Relaxed structures: BaWN3

Films of BaWN3 were cut with (001), (010) or (110) faces. Each has the bulk's composition, and bare surfaces. Indices refer to the conventional cell of the ordered crystal (C2/m). The in-plane lattice was held at the bulk's, and all atoms relaxed.

The (001) surface of BaWN3 (C2/m), 12.4 Å film, relaxed in HSE06:
20
Lattice="3.8866 0 0 -1.9433 6.9289 0 0 0 24.2265" pbc="T T F"
N 1.943 1.259 6.69
Ba 1.943 4.018 7.209
W 1.943 0.666 8.301
N 0 5.611 8.271
N 0 0.838 9.043
N 0 4.516 9.085
N 1.943 2.438 9.309
W 0 2.738 9.794
Ba 1.943 5.805 10.886
N 0 2.808 11.563
N 0 5.872 12.664
Ba 1.943 2.874 13.34
W 0 5.942 14.433
N 1.943 6.242 14.918
N 0 4.164 15.141
N 1.943 0.912 15.183
W 0 1.085 15.926
N 0 3.068 15.956
Ba 1.943 4.662 17.018
N 0 0.491 17.537

The (001) surface of BaWN3 (C2/m), 12.4 Å film, relaxed in PBEsol:
20
Lattice="3.8697 0 0 -1.9349 6.9194 0 0 0 24.2265" pbc="T T F"
N 1.935 1.285 6.721
Ba 1.935 3.954 7.237
W 1.935 0.652 8.339
N 0 5.588 8.287
N 0 0.817 9.083
N 0 4.494 9.081
N 1.935 2.423 9.355
W 0 2.724 9.831
Ba 1.935 5.762 10.881
N 0 2.831 11.614
N 0 5.836 12.612
Ba 1.935 2.905 13.346
W 0 5.943 14.396
N 1.935 6.245 14.872
N 1.935 0.931 15.144
N 0 4.173 15.145
W 0 1.096 15.887
N 0 3.08 15.94
Ba 1.935 4.713 16.99
N 0 0.463 17.506

The (001) surface of BaWN3 (C2/m), 12.4 Å film, relaxed in r2SCAN:
20
Lattice="3.8955 0 0 -1.9478 6.9207 0 0 0 24.2265" pbc="T T F"
N 1.948 1.281 6.643
Ba 1.948 4.05 7.163
N 0 5.611 8.209
W 1.948 0.681 8.261
N 0 0.843 9.008
N 0 4.558 9.099
N 1.948 2.459 9.276
W 0 2.744 9.764
Ba 1.948 5.819 10.9
N 0 2.8 11.543
N 0 5.869 12.683
Ba 1.948 2.85 13.327
W 0 5.925 14.463
N 1.948 6.21 14.951
N 0 4.111 15.128
N 1.948 0.906 15.218
W 0 1.067 15.965
N 0 3.058 16.017
Ba 1.948 4.619 17.064
N 0 0.467 17.584

The (110) surface of BaWN3 (C2/m), 14.9 Å film, relaxed in HSE06:
40
Lattice="6.4557 0.0132 0 -1.853 6.9536 0 0 0 27.0935" pbc="T T F"
Ba 1.585 1.806 6.536
N 5.303 2.616 6.744
N 1.119 4.178 7.522
W -0.667 4.187 7.637
N -1.537 5.883 7.679
N 6.274 0.131 7.947
N 3.384 0.905 8.316
W 5.049 1.474 8.422
N 5.24 3.444 9.267
Ba 2.792 5 9.313
Ba 1.638 0.424 10.277
N 5.475 1.32 10.489
N 1.272 3.224 11.043
W -0.512 3.177 11.149
N -1.199 4.882 11.613
N 4.368 5.835 11.841
N 1.601 6.787 12.212
W 5.145 0.36 12.265
N 5.333 2.318 12.839
Ba 2.931 3.654 13.072
Ba -0.19 5.943 14.021
N 5.716 0.338 14.255
W -0.551 2.283 14.828
N 1.14 2.81 14.882
N 4.828 3.775 15.252
N 3.94 4.715 15.48
W 3.253 6.419 15.945
N 1.469 6.373 16.05
N 5.574 1.336 16.605
Ba 2.955 2.219 16.816
Ba -0.051 4.596 17.781
N 3.957 6.166 17.827
W 6 1.183 18.672
N 1.21 1.738 18.778
N 4.776 2.526 19.146
N 4.277 3.714 19.415
W 3.408 5.41 19.457
N 1.622 5.419 19.572
N 5.747 0.04 20.35
Ba 3.009 0.838 20.558

The (110) surface of BaWN3 (C2/m), 14.9 Å film, relaxed in PBEsol:
40
Lattice="6.4215 0.0006 0 -1.8567 6.9408 0 0 0 27.0935" pbc="T T F"
Ba 1.587 1.759 6.593
N 5.272 2.545 6.77
N 1.134 4.103 7.583
W -0.667 4.13 7.681
N -1.52 5.839 7.713
N 6.258 0.074 7.974
N 3.339 0.816 8.329
W 5.012 1.416 8.444
N 5.167 3.381 9.306
Ba 2.764 4.96 9.357
Ba 1.663 0.418 10.319
N 5.434 1.251 10.5
N 1.293 3.137 11.043
W -0.511 3.123 11.163
N -1.153 4.862 11.617
N 4.384 5.788 11.857
N 1.594 6.643 12.221
W 5.132 0.315 12.277
N 5.243 2.293 12.846
Ba 2.884 3.682 13.053
Ba -0.177 5.887 14.04
N 5.743 0.336 14.248
W -0.567 2.313 14.816
N 1.113 2.926 14.873
N 4.745 3.781 15.236
N 3.861 4.707 15.477
W 3.219 6.445 15.93
N 1.415 6.432 16.051
N 5.552 1.378 16.594
Ba 2.901 2.21 16.775
Ba -0.057 4.609 17.736
N 3.963 6.188 17.787
W 5.974 1.212 18.649
N 1.226 1.812 18.765
N 4.728 2.555 19.119
N 4.228 3.73 19.381
W 3.375 5.439 19.413
N 1.573 5.466 19.51
N 5.714 0.084 20.323
Ba 2.978 0.869 20.5

The (110) surface of BaWN3 (C2/m), 14.9 Å film, relaxed in r2SCAN:
40
Lattice="6.4979 0.014 0 -1.8642 6.9436 0 0 0 27.0935" pbc="T T F"
Ba 1.619 1.78 6.533
N 5.299 2.616 6.733
N 1.119 4.16 7.509
W -0.677 4.182 7.627
N -1.534 5.891 7.66
N 6.318 0.144 7.936
N 3.403 0.876 8.317
W 5.071 1.475 8.414
N 5.263 3.451 9.266
Ba 2.793 5 9.304
Ba 1.645 0.396 10.274
N 5.509 1.308 10.481
N 1.284 3.207 11.024
W -0.51 3.167 11.141
N -1.173 4.895 11.614
N 4.378 5.8 11.836
N 1.615 6.767 12.212
W 5.179 0.358 12.264
N 5.365 2.321 12.838
Ba 2.938 3.638 13.06
Ba -0.178 5.946 14.033
N 5.757 0.333 14.256
W -0.554 2.282 14.829
N 1.145 2.817 14.882
N 4.88 3.798 15.258
N 3.933 4.689 15.48
W 3.27 6.417 15.953
N 1.476 6.376 16.07
N 5.613 1.346 16.613
Ba 2.979 2.244 16.82
Ba -0.033 4.584 17.789
N 3.995 6.146 17.827
W 6.052 1.179 18.68
N 1.222 1.764 18.777
N 4.804 2.51 19.157
N 4.294 3.693 19.433
W 3.437 5.402 19.466
N 1.641 5.424 19.584
N 5.823 0.038 20.36
Ba 3.006 0.86 20.561
